Relaxed structures: Zr2CrB2

In Zr2CrB2, the spins of the Cr atoms were started parallel, alternating in sign from one plane of Cr to the next, or absent. Indices refer to the conventional cell of the ordered crystal (P4/mbm). The atoms, the lattice and the sizes of the moments relaxed in each state.

Zr2CrB2 (P4/mbm), spins ferromagnetic, relaxed in PBE:
{"group": "P4/mbm", "cell": {"a": 6.208, "c": 3.409}, "sites": [["B", "4g", 0.1033, 0.3967, 0], ["Cr", "2a", 0, 0, 0], ["Zr", "4h", 0.1849, 0.6849, 0.5]]}

Zr2CrB2 (P4/mbm), spins alternating (100) planes, relaxed in PBE:
{"group": "P4/mbm", "cell": {"a": 6.206, "c": 3.406}, "sites": [["B", "4g", 0.1033, 0.3967, 0], ["Cr", "2a", 0, 0, 0], ["Zr", "4h", 0.185, 0.685, 0.5]]}

Zr2CrB2 (P4/mbm), no spin, relaxed in PBE:
{"group": "P4/mbm", "cell": {"a": 6.201, "c": 3.403}, "sites": [["B", "4g", 0.1033, 0.3967, 0], ["Cr", "2a", 0, 0, 0], ["Zr", "4h", 0.1855, 0.6855, 0.5]]}
